Relaxed structures: BiFeO3

In BiFeO3, one Fe atom in 8 was replaced by Na, Zr or Re. All runs used one cell of 40 atoms, in which the atoms and the lattice relaxed.

Na substituting for Fe in BiFeO3 (R3c), 1 in 8, spin-polarized, relaxed in r2SCAN:
{"group": "R3", "cell": {"a": 11.169, "c": 13.921}, "sites": [["Bi", "3a", 0, 0, 0.5009], ["Bi", "3a", 0, 0, 0.9969], ["Bi", "9b", 0.0026, 0.5039, 0.4989], ["Bi", "9b", 0.165, 0.3334, 0.3347], ["Fe", "3a", 0, 0, 0.2792], ["Fe", "9b", 0.0004, 0.5031, 0.2808], ["Fe", "9b", 0.0014, 0.498, 0.7796], ["Na", "3a", 0, 0, 0.7717], ["O", "9b", 0.0493, 0.6768, 0.2165], ["O", "9b", 0.0497, 0.175, 0.217], ["O", "9b", 0.0554, 0.38, 0.7135], ["O", "9b", 0.0591, 0.8629, 0.7042], ["O", "9b", 0.1199, 0.4459, 0.2151], ["O", "9b", 0.1276, 0.6728, 0.7199], ["O", "9b", 0.1584, 0.1146, 0.384], ["O", "9b", 0.1724, 0.064, 0.8841]]}

Na substituting for Fe in BiFeO3 (R3c), 1 in 8, spin-polarized, relaxed in PBEsol:
{"group": "R3", "cell": {"a": 11.102, "c": 13.713}, "sites": [["Bi", "3a", 0, 0, 0.505], ["Bi", "3a", 0, 0, 0.9994], ["Bi", "9b", 0.0003, 0.4987, 0.0054], ["Bi", "9b", 0.0031, 0.5009, 0.5025], ["Fe", "3a", 0, 0, 0.2787], ["Fe", "9b", 0.0002, 0.5036, 0.2798], ["Fe", "9b", 0.0014, 0.4995, 0.7799], ["Na", "3a", 0, 0, 0.7709], ["O", "9b", 0.0462, 0.6768, 0.2156], ["O", "9b", 0.0469, 0.1746, 0.2165], ["O", "9b", 0.0528, 0.379, 0.7128], ["O", "9b", 0.0576, 0.861, 0.703], ["O", "9b", 0.1226, 0.448, 0.2142], ["O", "9b", 0.1305, 0.6725, 0.7186], ["O", "9b", 0.1588, 0.1182, 0.3836], ["O", "9b", 0.1748, 0.0609, 0.8813]]}

Na substituting for Fe in BiFeO3 (R3c), 1 in 8, spin-polarized, relaxed in r2SCAN+rVV10:
{"group": "R3", "cell": {"a": 11.129, "c": 13.766}, "sites": [["Bi", "3a", 0, 0, 0.5036], ["Bi", "3a", 0, 0, 0.9983], ["Bi", "9b", 0.0033, 0.5027, 0.5014], ["Bi", "9b", 0.1655, 0.3336, 0.3373], ["Fe", "3a", 0, 0, 0.2791], ["Fe", "9b", 0.0001, 0.5029, 0.2805], ["Fe", "9b", 0.0014, 0.4988, 0.7798], ["Na", "3a", 0, 0, 0.7717], ["O", "9b", 0.0486, 0.6769, 0.2159], ["O", "9b", 0.0493, 0.1753, 0.2165], ["O", "9b", 0.0546, 0.3796, 0.7127], ["O", "9b", 0.0589, 0.8632, 0.7042], ["O", "9b", 0.1209, 0.4469, 0.2143], ["O", "9b", 0.1285, 0.6734, 0.7185], ["O", "9b", 0.1582, 0.1161, 0.3835], ["O", "9b", 0.1728, 0.0622, 0.8823]]}

Zr substituting for Fe in BiFeO3 (R3c), 1 in 8, spin-polarized, relaxed in r2SCAN:
{"group": "R3", "cell": {"a": 11.27, "c": 13.985}, "sites": [["Bi", "3a", 0, 0, 0.0057], ["Bi", "3a", 0, 0, 0.4969], ["Bi", "9b", 0.003, 0.4999, 0.9968], ["Bi", "9b", 0.1713, 0.3455, 0.8323], ["Fe", "3a", 0, 0, 0.2796], ["Fe", "9b", 0.1662, 0.8324, 0.6103], ["Fe", "9b", 0.1679, 0.8321, 0.1113], ["O", "9b", 0.0528, 0.1758, 0.2152], ["O", "9b", 0.0543, 0.6787, 0.2162], ["O", "9b", 0.0552, 0.3813, 0.7161], ["O", "9b", 0.0568, 0.8761, 0.7132], ["O", "9b", 0.1219, 0.4455, 0.2152], ["O", "9b", 0.1244, 0.6742, 0.7174], ["O", "9b", 0.1569, 0.0437, 0.8848], ["O", "9b", 0.1582, 0.1129, 0.3818], ["Zr", "3a", 0, 0, 0.7795]]}

Zr substituting for Fe in BiFeO3 (R3c), 1 in 8, spin-polarized, relaxed in PBEsol:
{"group": "R3", "cell": {"a": 11.197, "c": 13.773}, "sites": [["Bi", "3a", 0, 0, 0.0108], ["Bi", "3a", 0, 0, 0.5011], ["Bi", "9b", 0.0038, 0.5016, 0.0002], ["Bi", "9b", 0.1716, 0.827, 0.8365], ["Fe", "3a", 0, 0, 0.2793], ["Fe", "9b", 0.1665, 0.3345, 0.6101], ["Fe", "9b", 0.1665, 0.3354, 0.11], ["O", "9b", 0.051, 0.6761, 0.2144], ["O", "9b", 0.0511, 0.8708, 0.7127], ["O", "9b", 0.0517, 0.1741, 0.2134], ["O", "9b", 0.0517, 0.3763, 0.7155], ["O", "9b", 0.1248, 0.4487, 0.2149], ["O", "9b", 0.1262, 0.6739, 0.7153], ["O", "9b", 0.1568, 0.0379, 0.8843], ["O", "9b", 0.1578, 0.1138, 0.3802], ["Zr", "3a", 0, 0, 0.7798]]}

Zr substituting for Fe in BiFeO3 (R3c), 1 in 8, spin-polarized, relaxed in r2SCAN+rVV10:
{"group": "R3", "cell": {"a": 11.232, "c": 13.831}, "sites": [["Bi", "3a", 0, 0, 0.0084], ["Bi", "3a", 0, 0, 0.4988], ["Bi", "9b", 0.0035, 0.5006, 0.9992], ["Bi", "9b", 0.1717, 0.345, 0.8348], ["Fe", "3a", 0, 0, 0.2789], ["Fe", "9b", 0.1667, 0.8327, 0.6103], ["Fe", "9b", 0.1674, 0.3355, 0.1111], ["O", "9b", 0.0528, 0.1763, 0.2142], ["O", "9b", 0.0531, 0.6782, 0.2153], ["O", "9b", 0.054, 0.3792, 0.7155], ["O", "9b", 0.0547, 0.8738, 0.7127], ["O", "9b", 0.1234, 0.4467, 0.2149], ["O", "9b", 0.1252, 0.6744, 0.7163], ["O", "9b", 0.1567, 0.041, 0.8844], ["O", "9b", 0.1584, 0.1133, 0.3807], ["Zr", "3a", 0, 0, 0.7792]]}

Re substituting for Fe in BiFeO3 (R3c), 1 in 8, spin-polarized, relaxed in r2SCAN:
{"group": "R3", "cell": {"a": 11.218, "c": 13.837}, "sites": [["Bi", "3a", 0, 0, 0.0094], ["Bi", "3a", 0, 0, 0.5011], ["Bi", "9b", 0.0005, 0.4982, 0.999], ["Bi", "9b", 0.1713, 0.3439, 0.8345], ["Fe", "3a", 0, 0, 0.2811], ["Fe", "9b", 0.1666, 0.832, 0.6103], ["Fe", "9b", 0.1674, 0.3359, 0.1105], ["O", "9b", 0.0504, 0.8771, 0.7156], ["O", "9b", 0.0505, 0.1736, 0.2141], ["O", "9b", 0.0528, 0.6781, 0.2164], ["O", "9b", 0.0568, 0.3804, 0.7133], ["O", "9b", 0.121, 0.4468, 0.214], ["O", "9b", 0.1267, 0.6777, 0.7164], ["O", "9b", 0.1552, 0.045, 0.8798], ["O", "9b", 0.1562, 0.1147, 0.3816], ["Re", "3a", 0, 0, 0.7856]]}

Re substituting for Fe in BiFeO3 (R3c), 1 in 8, spin-polarized, relaxed in PBEsol:
{"group": "R3", "cell": {"a": 11.157, "c": 13.634}, "sites": [["Bi", "3a", 0, 0, 0.0163], ["Bi", "3a", 0, 0, 0.506], ["Bi", "9b", 0.0009, 0.4969, 0.0023], ["Bi", "9b", 0.1719, 0.3439, 0.8386], ["Fe", "3a", 0, 0, 0.2822], ["Fe", "9b", 0.1673, 0.337, 0.1101], ["Fe", "9b", 0.1679, 0.8312, 0.6093], ["O", "9b", 0.046, 0.173, 0.2136], ["O", "9b", 0.0476, 0.8789, 0.7135], ["O", "9b", 0.0487, 0.6794, 0.2167], ["O", "9b", 0.0549, 0.38, 0.7108], ["O", "9b", 0.1237, 0.4499, 0.2119], ["O", "9b", 0.1299, 0.6778, 0.7172], ["O", "9b", 0.156, 0.0474, 0.876], ["O", "9b", 0.1568, 0.119, 0.381], ["Re", "3a", 0, 0, 0.7857]]}

Re substituting for Fe in BiFeO3 (R3c), 1 in 8, spin-polarized, relaxed in r2SCAN+rVV10:
{"group": "R3", "cell": {"a": 11.185, "c": 13.693}, "sites": [["Bi", "3a", 0, 0, 0.0113], ["Bi", "3a", 0, 0, 0.5035], ["Bi", "9b", 0.0009, 0.4982, 0.0014], ["Bi", "9b", 0.1712, 0.3434, 0.8367], ["Fe", "3a", 0, 0, 0.281], ["Fe", "9b", 0.1663, 0.8321, 0.6103], ["Fe", "9b", 0.1674, 0.3357, 0.1105], ["O", "9b", 0.0499, 0.8761, 0.7142], ["O", "9b", 0.0499, 0.1737, 0.2135], ["O", "9b", 0.0517, 0.6784, 0.2159], ["O", "9b", 0.0557, 0.3797, 0.7125], ["O", "9b", 0.1221, 0.4476, 0.2134], ["O", "9b", 0.1275, 0.678, 0.716], ["O", "9b", 0.1556, 0.0446, 0.8788], ["O", "9b", 0.1562, 0.1156, 0.3811], ["Re", "3a", 0, 0, 0.7845]]}
